Relaxed structures: GaAlSeS

In GaAlSeS, a fraction x of the Ga atoms was replaced by In. Every composition used one cell of 12 atoms with 3 of these sites, and the atoms and the lattice relaxed.

GaAlSeS (P3m1), relaxed in LDA (VASP):
{"group": "P3m1", "cell": {"a": 3.636, "c": 7.779}, "sites": [["Al", "1a", 0, 0, 0.6998], ["Ga", "1a", 0, 0, 0.016], ["S", "1c", "2/3", "1/3", 0.5715], ["Se", "1b", "1/3", "2/3", 0.172]]}

InGa2Al3Se3S3 (P31m), relaxed in rVV10 (our DFT code):
{"group": "P31m", "cell": {"a": 6.552, "c": 7.977}, "sites": [["Al", "1a", 0, 0, 0.6823], ["Al", "2b", "1/3", "2/3", 0.6987], ["Ga", "2b", "1/3", "2/3", 0.0158], ["In", "1a", 0, 0, 0.0135], ["S", "3c", 0, 0.3374, 0.5741], ["Se", "3c", 0, 0.6476, 0.177]]}

InGa2Al3Se3S3 (P31m), relaxed in r2SCAN+D3(BJ) (our DFT code):
{"group": "P31m", "cell": {"a": 6.429, "c": 8.029}, "sites": [["Al", "1a", 0, 0, 0.6852], ["Al", "2b", "1/3", "2/3", 0.7029], ["Ga", "2b", "1/3", "2/3", 0.0144], ["In", "1a", 0, 0, 0.0103], ["S", "3c", 0, 0.338, 0.5788], ["Se", "3c", 0, 0.6479, 0.1705]]}

InGa2Al3Se3S3 (P31m), relaxed in LDA (VASP):
{"group": "P31m", "cell": {"a": 6.368, "c": 7.86}, "sites": [["Al", "1a", 0, 0, 0.3164], ["Al", "2b", "1/3", "2/3", 0.2988], ["Ga", "2b", "1/3", "2/3", 0.983], ["In", "1a", 0, 0, 0.987], ["S", "3c", 0, 0.6619, 0.4289], ["Se", "3c", 0, 0.3522, 0.8227]]}

In2GaAl3Se3S3 (P31m), relaxed in rVV10 (our DFT code):
{"group": "P31m", "cell": {"a": 6.617, "c": 8.053}, "sites": [["Al", "1a", 0, 0, 0.2991], ["Al", "2b", "1/3", "2/3", 0.3179], ["Ga", "1a", 0, 0, 0.9809], ["In", "2b", "1/3", "2/3", 0.9874], ["S", "3c", 0, 0.6711, 0.4274], ["Se", "3c", 0, 0.3169, 0.8163]]}

In2GaAl3Se3S3 (P31m), relaxed in r2SCAN+D3(BJ) (our DFT code):
{"group": "P31m", "cell": {"a": 6.494, "c": 8.108}, "sites": [["Al", "1a", 0, 0, 0.7055], ["Al", "2b", "1/3", "2/3", 0.6854], ["Ga", "1a", 0, 0, 0.0182], ["In", "2b", "1/3", "2/3", 0.0098], ["S", "3c", 0, 0.3282, 0.5775], ["Se", "3c", 0, 0.6827, 0.1772]]}

InAlSeS (P3m1), relaxed in HSE06+D3 (VASP):
{"group": "P3m1", "cell": {"a": 3.781, "c": 8.355}, "sites": [["Al", "1a", 0, 0, 0.309], ["In", "1a", 0, 0, 0.9902], ["S", "1c", "2/3", "1/3", 0.4187], ["Se", "1b", "1/3", "2/3", 0.8227]]}

InAlSeS (P3m1), relaxed in rVV10 (our DFT code):
{"group": "P3m1", "cell": {"a": 3.855, "c": 8.126}, "sites": [["Al", "1a", 0, 0, 0.3167], ["In", "1a", 0, 0, 0.9856], ["S", "1c", "2/3", "1/3", 0.4294], ["Se", "1b", "1/3", "2/3", 0.809]]}

InAlSeS (P3m1), relaxed in r2SCAN+D3(BJ) (our DFT code):
{"group": "P3m1", "cell": {"a": 3.783, "c": 8.182}, "sites": [["Al", "1a", 0, 0, 0.3128], ["In", "1a", 0, 0, 0.9879], ["S", "1c", "2/3", "1/3", 0.4243], ["Se", "1b", "1/3", "2/3", 0.8156]]}

InAlSeS (P3m1), relaxed in LDA (VASP):
{"group": "P3m1", "cell": {"a": 3.748, "c": 7.977}, "sites": [["Al", "1a", 0, 0, 0.315], ["In", "1a", 0, 0, 0.985], ["S", "1c", "2/3", "1/3", 0.4327], ["Se", "1b", "1/3", "2/3", 0.8079]]}
